Magnetic moments of Gd3Cu11B4 (P6/mmm)

The starting structure is that of Pr3Co11B4 (P6/mmm), with Pr replaced by Gd, and Co replaced by Cu.

VASP relaxed the atoms and the lattice in PBE+U, with PBE PAW potentials (B, Cu, Gd), a 520 eV cutoff, Gaussian smearing of 0.1 eV, U = 6 eV on Gd f and 6×6×3 k-points along the computed cell's own vectors. The spins are collinear and spin–orbit coupling is left out, so no moment has an orbital part. An atom's moment is the part within a sphere round it, so the atoms' moments needn't add up to the cell's. In a test, a search of spin orders like the one below ended with antiparallel spins for three in four known antiferromagnets, and with parallel ones for seven in eight ferromagnets.

Computing times, on virtual CPUs of a shared server
Method | k-points | Work | Runs | Total CPU time
PBE+U (VASP) | 6×6×3 | 1 cell of 18 atoms, relaxed | 8 | 7.5 h
A total includes any relaxation, mostly from another method's geometry, and further runs for band edges, spin states, other properties or references, whose cells and meshes can differ.

The PBE+U formation energy is against the pure elements, each relaxed by the same method, and has no fitted corrections. In a test on known compounds, such values lay typically 0.05 eV per atom from measured enthalpies, and over 0.18 in one case of ten. It doesn't show whether the crystal is stable against other compounds.

The crystal is hexagonal (P6/mmm). Its 18-atom cell in POSCAR format:
Gd3Cu11B4
1.0
5.2231 0 0
-2.6115 4.5233 0
0 0 10.2261
B Cu Gd
4 11 3
Direct
0.6667 0.3333 0.6514
0.3333 0.6667 0.6514
0.3333 0.6667 0.3486
0.6667 0.3333 0.3486
0.5 0 0.5
0.5 0.5 0.5
0 0.5 0.201
0.5 0 0.201
0.5 0.5 0.201
0 0.5 0.799
0.5 0 0.799
0.5 0.5 0.799
0.6667 0.3333 0
0.3333 0.6667 0
0 0.5 0.5
0 0 0.6587
0 0 0.3413
0 0 0

Spin moments in μB, in the same order of atoms:
PBE+U: 0.01 0.01 0.01 0.01 0.03 0.03 0.04 0.04 0.04 0.04 0.04 0.04 0.03 0.03 0.03 7.03 7.03 7.01

Net spin moment of the 18-atom cell: PBE+U gives 23.19 μB
Formation energy: PBE+U gives −0.013 eV/atom
Volume: PBE+U gives 13.42 Å³ per atom

In PBE+U the state given has parallel spins, and no gap or one of under 0.1 eV. Its spins started with sizes of 7 μB on Gd. The crystal was first relaxed from a start with parallel spins, and two other patterns of signs were then tried at that geometry. The first state is the one given. The nearest other had antiparallel spins that don't cancel, with a net moment of 7.85 μB for this cell, and lay 25 meV per atom of Gd above it. An order that wasn't tried may lie lower. The relaxation kept the symmetry of the atoms and their starting spins. Any distortions of under 0.02 Å were then averaged out.